Relaxed structures: CoNiSi4

In CoNiSi4, one Si atom in 16 (4-fold site) was replaced by Zn or Ge. All runs used one cell of 24 atoms, in which the atoms and the lattice relaxed.

Zn substituting for Si (4-fold site) in CoNiSi4 (R-3m), 1 in 16, relaxed in PBEsol (VASP):
{"group": "R3m", "cell": {"a": 7.562, "c": 18.538}, "sites": [["Co", "3a", 0, 0, 0.0045], ["Co", "9b", 0.1669, 0.3337, 0.3331], ["Ni", "3a", 0, 0, 0.4997], ["Ni", "9b", 0.1713, 0.3426, 0.8323], ["Si", "3a", 0, 0, 0.1239], ["Si", "3a", 0, 0, 0.3729], ["Si", "3a", 0, 0, 0.6266], ["Si", "9b", 0.0006, 0.5003, 0.3733], ["Si", "9b", 0.0029, 0.5015, 0.6263], ["Si", "9b", 0.1667, 0.3335, 0.2101], ["Si", "9b", 0.168, 0.336, 0.457], ["Zn", "3a", 0, 0, 0.876]]}
